Relaxed structures: LaCoGeN

Films of LaCoGeN with (100) faces were cut to different thicknesses. Each has the bulk's composition, and bare surfaces. Indices refer to the conventional cell of the ordered crystal (P4/nmm). The in-plane lattice was held at the bulk's, and all atoms relaxed.

The (100) surface of LaCoGeN (P4/nmm), 3.8 Å film, spin-polarized, relaxed in r2SCAN:
8
Lattice="3.8563 0 0 0 8.5272 0 0 0 14.9103" pbc="T T F"
Ge 0 1.39 6.194
La 0 5.624 6.723
Co 1.928 0.191 6.841
N 0 3.221 6.889
N 1.928 5.306 8.021
Co 0 8.336 8.069
La 1.928 2.903 8.187
Ge 1.928 7.137 8.716

The (100) surface of LaCoGeN (P4/nmm), 3.8 Å film, spin-polarized, relaxed in PBEsol:
8
Lattice="3.8204 0 0 0 8.5025 0 0 0 14.9103" pbc="T T F"
Ge 0 1.379 6.218
La 0 5.631 6.742
Co 1.91 0.213 6.829
N 0 3.224 6.873
N 1.91 5.278 8.037
Co 0 8.29 8.082
La 1.91 2.872 8.168
Ge 1.91 7.123 8.692

The (100) surface of LaCoGeN (P4/nmm), 3.8 Å film, spin-polarized, relaxed in r2SCAN+rVV10:
8
Lattice="3.8417 0 0 0 8.5167 0 0 0 14.9103" pbc="T T F"
Ge 0 1.389 6.193
La 0 5.621 6.72
Co 1.921 0.188 6.84
N 0 3.218 6.883
N 1.921 5.299 8.028
Co 0 8.328 8.07
La 1.921 2.895 8.191
Ge 1.921 7.127 8.717

The (100) surface of LaCoGeN (P4/nmm), 5.7 Å film, spin-polarized, relaxed in r2SCAN:
12
Lattice="3.8563 0 0 0 8.5272 0 0 0 16.8205" pbc="T T F"
Ge 0 1.402 6.315
La 0 5.409 6.592
N 0 3.237 6.686
Co 1.928 0.186 6.8
La 1.928 2.826 8.41
N 1.928 5.239 8.41
Ge 1.928 7.117 8.41
Co 0 8.507 8.41
Co 1.928 0.186 10.02
N 0 3.237 10.135
La 0 5.409 10.228
Ge 0 1.402 10.506

The (100) surface of LaCoGeN (P4/nmm), 5.7 Å film, spin-polarized, relaxed in PBEsol:
12
Lattice="3.8204 0 0 0 8.5025 0 0 0 16.8205" pbc="T T F"
Ge 0 1.373 6.304
La 0 5.403 6.632
Co 1.91 0.17 6.73
N 0 3.225 6.74
La 1.91 2.782 8.41
N 1.91 5.255 8.41
Ge 1.91 7.185 8.41
Co 0 8.463 8.41
Co 1.91 0.17 10.091
N 0 3.225 10.08
La 0 5.403 10.189
Ge 0 1.373 10.517

The (100) surface of LaCoGeN (P4/nmm), 5.7 Å film, spin-polarized, relaxed in r2SCAN+rVV10:
12
Lattice="3.8417 0 0 0 8.5167 0 0 0 16.8205" pbc="T T F"
Ge 0 1.4 6.314
La 0 5.407 6.593
N 0 3.233 6.689
Co 1.921 0.183 6.802
La 1.921 2.819 8.41
N 1.921 5.232 8.41
Ge 1.921 7.108 8.41
Co 0 8.498 8.41
Co 1.921 0.183 10.018
N 0 3.233 10.132
La 0 5.407 10.227
Ge 0 1.4 10.506

The (100) surface of LaCoGeN (P4/nmm), 7.6 Å film, relaxed in r2SCAN:
16
Lattice="3.8563 0 0 0 8.5272 0 0 0 18.7308" pbc="T T F"
Ge 0 1.448 6.266
Co 1.928 0.293 6.672
La 0 5.559 6.665
N 0 3.304 6.837
N 1.928 5.411 8.189
Co 0 0.04 8.319
La 1.928 2.875 8.285
Ge 1.928 7.356 8.41
Ge 0 1.171 10.321
La 0 5.653 10.446
Co 1.928 8.487 10.412
N 0 3.116 10.542
N 1.928 5.223 11.894
La 1.928 2.968 12.066
Co 0 8.234 12.058
Ge 1.928 7.079 12.464

The (100) surface of LaCoGeN (P4/nmm), 7.6 Å film, relaxed in PBEsol:
16
Lattice="3.8204 0 0 0 8.5025 0 0 0 18.7308" pbc="T T F"
Ge 0 1.458 6.275
Co 1.91 0.292 6.703
La 0 5.561 6.695
N 0 3.314 6.851
N 1.91 5.379 8.207
Co 0 0.045 8.304
La 1.91 2.874 8.293
Ge 1.91 7.319 8.44
Ge 0 1.183 10.291
La 0 5.628 10.438
Co 1.91 8.458 10.427
N 0 3.123 10.524
N 1.91 5.188 11.88
La 1.91 2.941 12.036
Co 0 8.211 12.028
Ge 1.91 7.044 12.456

The (100) surface of LaCoGeN (P4/nmm), 7.6 Å film, relaxed in r2SCAN+rVV10:
16
Lattice="3.8417 0 0 0 8.5167 0 0 0 18.7308" pbc="T T F"
Ge 0 1.445 6.276
Co 1.921 0.28 6.674
La 0 5.553 6.667
N 0 3.298 6.841
N 1.921 5.398 8.203
Co 0 0.04 8.323
La 1.921 2.87 8.299
Ge 1.921 7.341 8.415
Ge 0 1.176 10.315
La 0 5.647 10.432
Co 1.921 8.476 10.408
N 0 3.119 10.528
N 1.921 5.219 11.89
La 1.921 2.964 12.063
Co 0 8.237 12.056
Ge 1.921 7.071 12.455

The (100) surface of LaCoGeN (P4/nmm), 9.6 Å film, relaxed in r2SCAN:
20
Lattice="3.8563 0 0 0 8.5272 0 0 0 20.641" pbc="T T F"
Ge 0 1.39 6.274
La 0 5.46 6.649
Co 1.928 0.205 6.659
N 0 3.241 6.779
La 1.928 2.82 8.345
N 1.928 5.331 8.273
Co 0 8.503 8.332
Ge 1.928 7.276 8.395
Ge 0 1.194 10.321
N 0 3.135 10.321
La 0 5.529 10.321
Co 1.928 8.48 10.321
Ge 1.928 7.276 12.246
La 1.928 2.82 12.296
Co 0 8.503 12.309
N 1.928 5.331 12.368
N 0 3.241 13.862
Co 1.928 0.205 13.982
La 0 5.46 13.992
Ge 0 1.39 14.367

The (100) surface of LaCoGeN (P4/nmm), 9.6 Å film, relaxed in PBEsol:
20
Lattice="3.8204 0 0 0 8.5025 0 0 0 20.641" pbc="T T F"
Ge 0 1.396 6.299
Co 1.91 0.204 6.704
La 0 5.456 6.688
N 0 3.242 6.813
N 1.91 5.296 8.297
Co 0 8.479 8.339
La 1.91 2.817 8.366
Ge 1.91 7.233 8.424
Ge 0 1.199 10.321
N 0 3.131 10.321
La 0 5.502 10.321
Co 1.91 8.461 10.321
Ge 1.91 7.233 12.217
La 1.91 2.817 12.275
N 1.91 5.296 12.344
Co 0 8.479 12.302
N 0 3.242 13.828
Co 1.91 0.204 13.937
La 0 5.456 13.953
Ge 0 1.396 14.342

The (100) surface of LaCoGeN (P4/nmm), 9.6 Å film, relaxed in r2SCAN+rVV10:
20
Lattice="3.8417 0 0 0 8.5167 0 0 0 20.641" pbc="T T F"
Ge 0 1.39 6.283
Co 1.921 0.197 6.666
La 0 5.458 6.655
N 0 3.236 6.787
N 1.921 5.322 8.286
Co 0 8.495 8.337
La 1.921 2.817 8.356
Ge 1.921 7.264 8.404
Ge 0 1.194 10.321
N 0 3.131 10.321
La 0 5.526 10.321
Co 1.921 8.472 10.321
Ge 1.921 7.264 12.237
La 1.921 2.817 12.285
Co 0 8.495 12.304
N 1.921 5.322 12.355
N 0 3.236 13.854
Co 1.921 0.197 13.975
La 0 5.458 13.986
Ge 0 1.39 14.358
